Relaxed structures: MgZnTe2

Biaxial strain was applied to MgZnTe2 in the (0001) plane. Positive strain is tensile. The atoms and the rest of the lattice relaxed, so that the only stress is the imposed one.

MgZnTe2 (P3m1), -1.6% biaxial strain in the (0001) plane, relaxed in PBEsol (VASP):
{"group": "P3m1", "cell": {"a": 4.33, "c": 7.383}, "sites": [["Mg", "1a", 0, 0, 0.4917], ["Te", "1a", 0, 0, 0.1132], ["Te", "1b", "1/3", "2/3", 0.6393], ["Zn", "1b", "1/3", "2/3", 0.9952]]}

MgZnTe2 (P3m1), -0.8% biaxial strain in the (0001) plane, relaxed in PBEsol (VASP):
{"group": "P3m1", "cell": {"a": 4.365, "c": 7.342}, "sites": [["Mg", "1a", 0, 0, 0.4931], ["Te", "1a", 0, 0, 0.1122], ["Te", "1b", "1/3", "2/3", 0.6378], ["Zn", "1b", "1/3", "2/3", 0.9962]]}

MgZnTe2 (P3m1), +0.8% biaxial strain in the (0001) plane, relaxed in PBEsol (VASP):
{"group": "P3m1", "cell": {"a": 4.436, "c": 7.261}, "sites": [["Mg", "1a", 0, 0, 0.4961], ["Te", "1a", 0, 0, 0.1105], ["Te", "1b", "1/3", "2/3", 0.6347], ["Zn", "1b", "1/3", "2/3", 0.998]]}

MgZnTe2 (P3m1), +1.6% biaxial strain in the (0001) plane, relaxed in PBEsol (VASP):
{"group": "P3m1", "cell": {"a": 4.471, "c": 7.221}, "sites": [["Mg", "1a", 0, 0, 0.4977], ["Te", "1a", 0, 0, 0.1097], ["Te", "1b", "1/3", "2/3", 0.6332], ["Zn", "1b", "1/3", "2/3", 0.9988]]}

MgZnTe2 (P3m1), +1.6% biaxial strain in the (0001) plane, other dimensions held, relaxed in PBEsol (VASP):
{"group": "P3m1", "cell": {"a": 4.471, "c": 7.301}, "sites": [["Mg", "1a", 0, 0, 0.4968], ["Te", "1a", 0, 0, 0.1104], ["Te", "1b", "1/3", "2/3", 0.6344], ["Zn", "1b", "1/3", "2/3", 0.9978]]}
